Magnetic moments of Li2MnFeO4 (C2/c)

The starting structure is Materials Project mp-1177898.

VASP relaxed the atoms and the lattice in PBE+U, with PBE PAW potentials (Li_sv, O, Mn_pv, Fe_pv), a 520 eV cutoff, Gaussian smearing of 0.05 eV, U = 3.9 eV on Mn d, U = 5.3 eV on Fe d and 5×5×5 k-points along the computed cell's own vectors. r2SCAN was run once at that geometry, with no U, from the same starting spins. The spins are collinear and spin–orbit coupling is left out, so no moment has an orbital part. An atom's moment is the part within a sphere round it, so the atoms' moments needn't add up to the cell's. In a test, such moments on V to Ni lay typically 0.2 to 0.4 μB from measured ordered moments. In a test, a search of spin orders like the one below ended with antiparallel spins for three in four known antiferromagnets, and with parallel ones for seven in eight ferromagnets.

Computing times, on virtual CPUs of a shared server
Method | k-points | Work | Runs | Total CPU time
PBE+U (VASP) | 5×5×5 | 1 cell of 16 atoms, relaxed | 6 | 65 min
r2SCAN (VASP) | 5×5×5 | 1 cell of 16 atoms, fixed geometry | 1 | 27 min
A total includes any relaxation, mostly from another method's geometry, and further runs for band edges, spin states, other properties or references, whose cells and meshes can differ.

The PBE+U formation energy is against the pure elements, each relaxed by the same method but with no U on Mn or Fe. It includes the fitted corrections of Wang et al. (2021) that the Materials Project uses: −0.687 eV for each O, −1.668 eV for each Mn and −2.256 eV for each Fe. In a test on known compounds, such values lay typically 0.05 eV per atom from measured enthalpies, and over 0.18 in one case of ten. It doesn't show whether the crystal is stable against other compounds.

Net spin moment of the 16-atom cell: PBE+U gives 2.00 μB, r2SCAN gives 2.00 μB
Formation energy: PBE+U gives −2.058 eV/atom
Volume: PBE+U gives 9.47 Å³ per atom

In PBE+U the state given has antiparallel spins that don't cancel, and a gap at the computed k-points. Its spins started with sizes of 5 μB on Mn and 5 μB on Fe. The crystal was first relaxed from a start with parallel spins, and two other patterns of signs were then tried at that geometry. The lower lay 36 meV per atom of Fe or Mn below the first state, so it was relaxed in its turn and is the one given. The first had parallel spins, with a net moment of 18.00 μB for this cell. An order that wasn't tried may lie lower. The relaxation kept the symmetry of the atoms and their starting spins. Any distortions of under 0.02 Å were then averaged out.

The crystal is monoclinic (C2/c). Its 16-atom cell in fractional coordinates:
a, b, c = 5.841, 5.841, 6.034 Å; α, β, γ = 118.73°, 118.73°, 89.6°
Li 0 0.5 0.5
Li 0.5 0.5 0
Li 0.5 0 0
Li 0.5 0.5 0.5
O 0.2648 0.7756 0.5129
O 0.2438 0.2221 0.4722
O 0.2244 0.7352 0.9871
O 0.7779 0.7562 0.0278
O 0.2221 0.2438 0.9722
O 0.7756 0.2648 0.0129
O 0.7562 0.7779 0.5278
O 0.7352 0.2244 0.4871
Mn 0 0.5 0
Mn 0.5 0 0.5
Fe 0 0 0
Fe 0 0 0.5

Spin moments in μB, in the same order of atoms:
PBE+U: 0.00 0.00 0.00 0.00 0.08 0.19 0.08 0.19 0.19 0.08 0.19 0.08 −3.84 −3.84 4.26 4.26
r2SCAN: 0.00 0.00 0.00 0.00 0.07 0.22 0.07 0.22 0.22 0.07 0.22 0.07 −3.69 −3.69 4.08 4.08